Computed properties of Bi3GaS3TeSe2 (Pm)

Bi3GaS3TeSe2 was built from Bi3SbS3Te3 (Pm; itself made from Bi2Te3 by substitution) by replacing Sb by Ga, then replacing 66.7% of the Te by Se in an ordered pattern.

r2SCAN+rVV10: meta-GGA DFT (VASP), gave the structure
HSE06: hybrid DFT (VASP), at the r2SCAN+rVV10 geometry

Computing times, on virtual CPUs of a shared AMD EPYC server
Method | k-points | One run
r2SCAN+rVV10 (VASP) | 4×7×3 | 4.3 min on 8 CPUs
r2SCAN50 (VASP) | 2×4×2 | 6 min on 16 CPUs
HSE06 (VASP) | 2×4×2 | 4.7 min on 16 CPUs
One run is the wall time to compute the 10-atom cell from scratch, at fixed geometry with those k-points, plus any analysis of its bands, orbitals and charges, which differs between methods.

Spin-orbit coupling is left out of the properties listed below, though the crystal holds Bi and Te. The formation energy's elemental references include the S8 molecule.

data_Bi3GaS3TeSe2
_symmetry_space_group_name_H-M 'Pm'
_symmetry_Int_Tables_number 6
_cell_length_a 6.916
_cell_length_b 4.041
_cell_length_c 10.406
_cell_angle_alpha 90
_cell_angle_beta 104.95
_cell_angle_gamma 90
loop_
_atom_site_label
_atom_site_fract_x
_atom_site_fract_y
_atom_site_fract_z
S1 0.0794 0 0.0415
S2 0.2726 0.5 0.3401
S3 0.5259 0.5 0.9778
Ga1 0.3398 0 0.2365
Se1 0.7065 0 0.3093
Se2 0.2325 0 0.6646
Te1 0.7269 0.5 0.6207
Bi1 0.625 0 0.811
Bi2 0.128 0.5 0.8251
Bi3 0.8633 0.5 0.1733

Its r2SCAN+rVV10 energy of mixing from Bi3GaS3Te3 and Bi3GaS3Se3 in the Pm structure is +5 meV/atom.

Band gap (eV): r2SCAN+rVV10 gives 0.84, HSE06 gives 1.20
Formation energy (eV/atom): r2SCAN+rVV10 gives −0.435
Volume per atom (Å³): r2SCAN+rVV10 gives 28.10
Harmonic-mean electron mass (m_e): r2SCAN+rVV10 gives 0.339

In r2SCAN+rVV10 the gap is indirect. r2SCAN50 typically makes a semiconductor's gap 2.2 eV too wide. The hybrid r2SCAN50 in the program VASP disagrees on the band gap, giving 3.08 eV. LDA in the program VASP disagrees on the band gap, giving 0.50 eV.